Relaxed structures: GaSb

Shear strain was applied to GaSb between [110] and [001]. The strain is the decrease of the right angle between them, in hundredths of a radian. Only the atoms relaxed in the strained cells.

GaSb (F-43m), relaxed in BLYP (VASP):
{"group": "F-43m", "cell": {"a": 6.358}, "sites": [["Ga", "4a", 0, 0, 0], ["Sb", "4c", 0.25, 0.25, 0.25]]}

GaSb (F-43m), relaxed in vdW-DF2 (VASP):
{"group": "F-43m", "cell": {"a": 6.416}, "sites": [["Ga", "4a", 0, 0, 0], ["Sb", "4c", 0.25, 0.25, 0.25]]}

GaSb (F-43m), relaxed in r2SCAN0 (VASP):
{"group": "F-43m", "cell": {"a": 6.091}, "sites": [["Ga", "4a", 0, 0, 0], ["Sb", "4c", 0.25, 0.25, 0.25]]}

GaSb (F-43m), +2.25% shear strain between [110] and [001], relaxed in BLYP (VASP):
{"group": "Cm", "cell": {"a": 7.703, "b": 4.495, "c": 4.495, "beta": 124.4}, "sites": [["Ga", "2a", 0.0001, 0, 0.9981], ["Sb", "2a", 0.2499, 0.5, 0.2519]]}

GaSb (F-43m), +2.25% shear strain between [110] and [001], relaxed in vdW-DF2 (VASP):
{"group": "Cm", "cell": {"a": 7.774, "b": 4.537, "c": 4.537, "beta": 124.4}, "sites": [["Ga", "2a", 0.0001, 0, 0.998], ["Sb", "2a", 0.2499, 0.5, 0.252]]}

GaSb (F-43m), +2.25% shear strain between [110] and [001], relaxed in revTPSS (VASP):
{"group": "Cm", "cell": {"a": 7.421, "b": 4.33, "c": 4.331, "beta": 124.4}, "sites": [["Ga", "2a", 0, 0, 0.9977], ["Sb", "2a", 0.25, 0.5, 0.2523]]}

GaSb (F-43m), +2.25% shear strain between [110] and [001], relaxed in HSE06 (our DFT code):
{"group": "Cm", "cell": {"a": 7.44, "b": 4.341, "c": 4.342, "beta": 124.4}, "sites": [["Ga", "2a", 0, 0, 0.9979], ["Sb", "2a", 0.25, 0.5, 0.2521]]}

GaSb (F-43m), +2.25% shear strain between [110] and [001], relaxed in r2SCAN0 (VASP):
{"group": "Cm", "cell": {"a": 7.381, "b": 4.307, "c": 4.307, "beta": 124.4}, "sites": [["Ga", "2a", 0, 0, 0.9977], ["Sb", "2a", 0.25, 0.5, 0.2523]]}

GaSb (F-43m), +2.25% shear strain between [110] and [001], relaxed in vdW-DF-C09 (SIESTA):
{"group": "Cm", "cell": {"a": 7.474, "b": 4.361, "c": 4.361, "beta": 124.4}, "sites": [["Ga", "2a", 0.0001, 0, 0.9976], ["Sb", "2a", 0.2499, 0.5, 0.2524]]}

GaSb (F-43m), +4.5% shear strain between [110] and [001], relaxed in r2SCAN (our DFT code):
{"group": "Cm", "cell": {"a": 7.351, "b": 4.336, "c": 4.337, "beta": 123.54}, "sites": [["Ga", "2a", 0.0002, 0, 0.9959], ["Sb", "2a", 0.2498, 0.5, 0.2541]]}

GaSb (F-43m), +4.5% shear strain between [110] and [001], relaxed in PBEsol (our DFT code):
{"group": "Cm", "cell": {"a": 7.327, "b": 4.322, "c": 4.323, "beta": 123.54}, "sites": [["Ga", "2a", 0.0003, 0, 0.9955], ["Sb", "2a", 0.2497, 0.5, 0.2545]]}

GaSb (F-43m), +4.5% shear strain between [110] and [001], relaxed in BLYP (VASP):
{"group": "Cm", "cell": {"a": 7.621, "b": 4.495, "c": 4.496, "beta": 123.54}, "sites": [["Ga", "2a", 0.0003, 0, 0.9964], ["Sb", "2a", 0.2497, 0.5, 0.2536]]}

GaSb (F-43m), +4.5% shear strain between [110] and [001], relaxed in vdW-DF2 (VASP):
{"group": "Cm", "cell": {"a": 7.691, "b": 4.537, "c": 4.538, "beta": 123.54}, "sites": [["Ga", "2a", 0.0005, 0, 0.996], ["Sb", "2a", 0.2495, 0.5, 0.254]]}

GaSb (F-43m), +4.5% shear strain between [110] and [001], relaxed in revTPSS (VASP):
{"group": "Cm", "cell": {"a": 7.342, "b": 4.33, "c": 4.332, "beta": 123.54}, "sites": [["Ga", "2a", 0.0002, 0, 0.9954], ["Sb", "2a", 0.2498, 0.5, 0.2546]]}

GaSb (F-43m), +4.5% shear strain between [110] and [001], relaxed in HSE06 (our DFT code):
{"group": "Cm", "cell": {"a": 7.36, "b": 4.341, "c": 4.343, "beta": 123.54}, "sites": [["Ga", "2a", 0.0001, 0, 0.9959], ["Sb", "2a", 0.2499, 0.5, 0.2541]]}

GaSb (F-43m), +4.5% shear strain between [110] and [001], relaxed in r2SCAN0 (VASP):
{"group": "Cm", "cell": {"a": 7.302, "b": 4.307, "c": 4.308, "beta": 123.54}, "sites": [["Ga", "2a", 0, 0, 0.9957], ["Sb", "2a", 0.25, 0.5, 0.2543]]}

GaSb (F-43m), +4.5% shear strain between [110] and [001], relaxed in vdW-DF-C09 (SIESTA):
{"group": "Cm", "cell": {"a": 7.394, "b": 4.361, "c": 4.362, "beta": 123.54}, "sites": [["Ga", "2a", 0.0002, 0, 0.9954], ["Sb", "2a", 0.2498, 0.5, 0.2546]]}

GaSb (F-43m), +6.75% shear strain between [110] and [001], relaxed in r2SCAN (our DFT code):
{"group": "Cm", "cell": {"a": 7.271, "b": 4.336, "c": 4.338, "beta": 122.67}, "sites": [["Ga", "2a", 0.0005, 0, 0.9939], ["Sb", "2a", 0.2495, 0.5, 0.2561]]}

GaSb (F-43m), +6.75% shear strain between [110] and [001], relaxed in PBEsol (our DFT code):
{"group": "Cm", "cell": {"a": 7.247, "b": 4.322, "c": 4.324, "beta": 122.67}, "sites": [["Ga", "2a", 0.0006, 0, 0.9933], ["Sb", "2a", 0.2494, 0.5, 0.2567]]}

GaSb (F-43m), +6.75% shear strain between [110] and [001], relaxed in BLYP (VASP):
{"group": "Cm", "cell": {"a": 7.538, "b": 4.495, "c": 4.498, "beta": 122.67}, "sites": [["Ga", "2a", 0.0007, 0, 0.9945], ["Sb", "2a", 0.2493, 0.5, 0.2555]]}

GaSb (F-43m), +6.75% shear strain between [110] and [001], relaxed in vdW-DF2 (VASP):
{"group": "Cm", "cell": {"a": 7.608, "b": 4.537, "c": 4.539, "beta": 122.67}, "sites": [["Ga", "2a", 0.0007, 0, 0.9944], ["Sb", "2a", 0.2493, 0.5, 0.2556]]}

GaSb (F-43m), +6.75% shear strain between [110] and [001], relaxed in revTPSS (VASP):
{"group": "Cm", "cell": {"a": 7.262, "b": 4.33, "c": 4.333, "beta": 122.67}, "sites": [["Ga", "2a", 0.0005, 0, 0.9934], ["Sb", "2a", 0.2495, 0.5, 0.2566]]}

GaSb (F-43m), +6.75% shear strain between [110] and [001], relaxed in HSE06 (our DFT code):
{"group": "Cm", "cell": {"a": 7.281, "b": 4.341, "c": 4.344, "beta": 122.67}, "sites": [["Ga", "2a", 0.0003, 0, 0.9942], ["Sb", "2a", 0.2497, 0.5, 0.2558]]}

GaSb (F-43m), +6.75% shear strain between [110] and [001], relaxed in r2SCAN0 (VASP):
{"group": "Cm", "cell": {"a": 7.223, "b": 4.307, "c": 4.309, "beta": 122.67}, "sites": [["Ga", "2a", 0.0003, 0, 0.994], ["Sb", "2a", 0.2497, 0.5, 0.256]]}

GaSb (F-43m), +6.75% shear strain between [110] and [001], relaxed in vdW-DF-C09 (SIESTA):
{"group": "Cm", "cell": {"a": 7.314, "b": 4.361, "c": 4.364, "beta": 122.67}, "sites": [["Ga", "2a", 0.0006, 0, 0.9932], ["Sb", "2a", 0.2494, 0.5, 0.2568]]}
